Crystal record: VWN (Imma)

VWN was modelled from TiWN (Imma; itself made from Ti2N by substitution) by replacing Ti by V.

r2SCAN: meta-GGA DFT (our DFT code), gave the structure
HSE06: hybrid DFT (our DFT code), relaxed for itself

Computing times, on virtual CPUs of a shared AMD EPYC server
Method | k-points | One run
r2SCAN (our DFT code) | 12×12×12 | 80 s on 1 CPU
r2SCAN+SOC (our DFT code) | 12×12×12 | 2.6 min on 2 CPUs
HSE06 (our DFT code) | 10×10×10 | 38 s on 8 CPUs
PBEsol+DMFT (w2dynamics) | 12×12×12 | not given
One run is the wall time to compute the 6-atom cell from scratch, at fixed geometry with those k-points, plus any analysis of its bands, orbitals and charges, which differs between methods. DMFT's k-points and times are for primitive cells, which can have fewer atoms, and one run covers its bands and all the iterations of its loop.

The plasma energy is the unscreened one, from the bands' slopes on the Fermi surface, which was sampled on a fine grid of its own, and not on the k-mesh. It is not the plasmon's energy, which is shifted by transitions between bands. Among metals that have been measured, Drude fits to optical data mostly come within 10% of such values for simple and noble metals. They are up to about 40% lower for transition metals and their compounds, and lower still for strongly correlated ones. The mean over directions is a root mean square. Spin-orbit coupling can matter with W: in tests on metals with 5d elements, it lowered the plasma energy by 5% typically and 17% at most. The resistivity is only the part that phonons cause in a perfect, ordered crystal, by the Boltzmann equation with harmonic phonons and no thermal expansion. In tests, half of 74 compounds measured 1.1 to 2 times r2SCAN's value, or 1.2 to 2.1 times PBEsol's, in part from their defects. A quarter measured more, carbides often several times as much, and a few about a third less than was computed. Spin-orbit coupling is left out, and can matter with W: in tests with Ta, W, Re, Ir and Pt, leaving it out put the resistivity 4 to 36% low. The mean over directions is the inverse of the mean conductivity, and is near a polycrystal's value. HSE06 tends to make a metal's bands too wide and its moments too large, so a GGA is often nearer to measurement.

The crystal is orthorhombic (Imma). Its primitive cell in extended XYZ format, in Å:
6
Lattice="-2.0554 2.0942 3.9154 2.0554 -2.0942 3.9154 2.0554 2.0942 -3.9154" pbc="T T T"
N 2.055 -1.047 2.959
N 0 3.141 0.957
V 2.055 1.047 -0.933
V 0 1.047 4.849
W 0 1.047 1.14
W 2.055 1.047 2.775

At 0 K, r2SCAN finds no imaginary vibration in a supercell of 384 atoms.

Property | Method and value
Formation energy (eV/atom) | r2SCAN gives −0.608, HSE06 gives −0.566
Volume per atom (Å³) | r2SCAN gives 11.24, HSE06 gives 11.05
Resistivity from phonons at 300 K (mean over directions), in μΩ cm | r2SCAN gives 35.7
Drude plasma energy (mean over directions), in eV | r2SCAN gives 3.57

It has no band gap in r2SCAN, and the states at the Fermi level are mainly V d and W d. It has none in HSE06 either. LDA in the program VASP disagrees on the formation energy, giving −0.824 eV/atom. Dynamical mean-field theory (PBEsol+DMFT in w2dynamics; U = 5.8 eV and J = 0.64 eV on V d; a static U of 6 eV on N p) describes the paramagnet at 600 K. Such results depend on U and J, and some true Mott insulators stay metals. The paramagnet is a Fermi liquid. It has a mass enhancement of 1.2 and no large unscreened d moment.